Relaxed structures: HfZrMoIr

One point defect at a time was put into HfZrMoIr: Mo-on-Hf antisite; Ir vacancy; Hf-on-Ir antisite. The perfect cell has 32 atoms. Its lattice was held, and the atoms relaxed.

A neutral Mo-on-Hf antisite in HfZrMoIr (F-43m), 32-atom cell, relaxed in r2SCAN:
{"group": "F-43m", "cell": {"a": 13.126}, "sites": [["Hf", "4b", 0, 0, 0.5], ["Hf", "24g", 0.0011, 0.25, 0.75], ["Ir", "16e", 0.1252, 0.1252, 0.8748], ["Ir", "16e", 0.1266, 0.1266, 0.3734], ["Mo", "4a", 0, 0, 0], ["Mo", "16e", 0.1196, 0.1196, 0.1196], ["Mo", "16e", 0.1246, 0.1246, 0.6246], ["Zr", "4c", 0.25, 0.25, 0.25], ["Zr", "4d", 0.25, 0.25, 0.75], ["Zr", "24f", 0, 0, 0.2491]]}

A neutral Mo-on-Hf antisite in HfZrMoIr (F-43m), 32-atom cell, relaxed in PBEsol:
{"group": "F-43m", "cell": {"a": 13.023}, "sites": [["Hf", "4b", 0, 0, 0.5], ["Hf", "24g", 0.0009, 0.25, 0.75], ["Ir", "16e", 0.1251, 0.1251, 0.8749], ["Ir", "16e", 0.1263, 0.1263, 0.3737], ["Mo", "4a", 0, 0, 0], ["Mo", "16e", 0.1202, 0.1202, 0.1202], ["Mo", "16e", 0.1247, 0.1247, 0.6247], ["Zr", "4c", 0.25, 0.25, 0.25], ["Zr", "4d", 0.25, 0.25, 0.75], ["Zr", "24f", 0, 0, 0.249]]}

A neutral Ir vacancy in HfZrMoIr (F-43m), 32-atom cell, relaxed in r2SCAN:
{"group": "F-43m", "cell": {"a": 13.126}, "sites": [["Hf", "16e", 0.1259, 0.1259, 0.1259], ["Hf", "16e", 0.1262, 0.1262, 0.6262], ["Ir", "4b", 0, 0, 0.5], ["Ir", "24g", 0, 0.25, 0.25], ["Mo", "4c", 0.25, 0.25, 0.25], ["Mo", "4d", 0.25, 0.25, 0.75], ["Mo", "24f", 0, 0, 0.2506], ["Zr", "16e", 0.1231, 0.1231, 0.8769], ["Zr", "16e", 0.1247, 0.1247, 0.3753]]}

A neutral Ir vacancy in HfZrMoIr (F-43m), 32-atom cell, relaxed in PBEsol:
{"group": "F-43m", "cell": {"a": 13.023}, "sites": [["Hf", "16e", 0.1254, 0.1254, 0.1254], ["Hf", "16e", 0.1261, 0.1261, 0.6261], ["Ir", "4b", 0, 0, 0.5], ["Ir", "24g", 0, 0.25, 0.25], ["Mo", "4c", 0.25, 0.25, 0.25], ["Mo", "4d", 0.25, 0.25, 0.75], ["Mo", "24f", 0, 0, 0.2509], ["Zr", "16e", 0.123, 0.123, 0.877], ["Zr", "16e", 0.1249, 0.1249, 0.3751]]}

A neutral Hf-on-Ir antisite in HfZrMoIr (F-43m), 32-atom cell, relaxed in r2SCAN:
{"group": "F-43m", "cell": {"a": 13.126}, "sites": [["Hf", "4a", 0, 0, 0], ["Hf", "16e", 0.1245, 0.1245, 0.6245], ["Hf", "16e", 0.129, 0.129, 0.129], ["Ir", "4b", 0, 0, 0.5], ["Ir", "24g", 0, 0.25, 0.75], ["Mo", "4c", 0.25, 0.25, 0.25], ["Mo", "4d", 0.25, 0.25, 0.75], ["Mo", "24f", 0, 0, 0.2459], ["Zr", "16e", 0.1245, 0.1245, 0.3755], ["Zr", "16e", 0.1286, 0.1286, 0.8714]]}

A neutral Hf-on-Ir antisite in HfZrMoIr (F-43m), 32-atom cell, relaxed in PBEsol:
{"group": "F-43m", "cell": {"a": 13.023}, "sites": [["Hf", "4a", 0, 0, 0], ["Hf", "16e", 0.1244, 0.1244, 0.6244], ["Hf", "16e", 0.1289, 0.1289, 0.1289], ["Ir", "4b", 0, 0, 0.5], ["Ir", "24g", 0.0001, 0.25, 0.75], ["Mo", "4c", 0.25, 0.25, 0.25], ["Mo", "4d", 0.25, 0.25, 0.75], ["Mo", "24f", 0, 0, 0.2465], ["Zr", "16e", 0.1244, 0.1244, 0.3756], ["Zr", "16e", 0.1285, 0.1285, 0.8715]]}
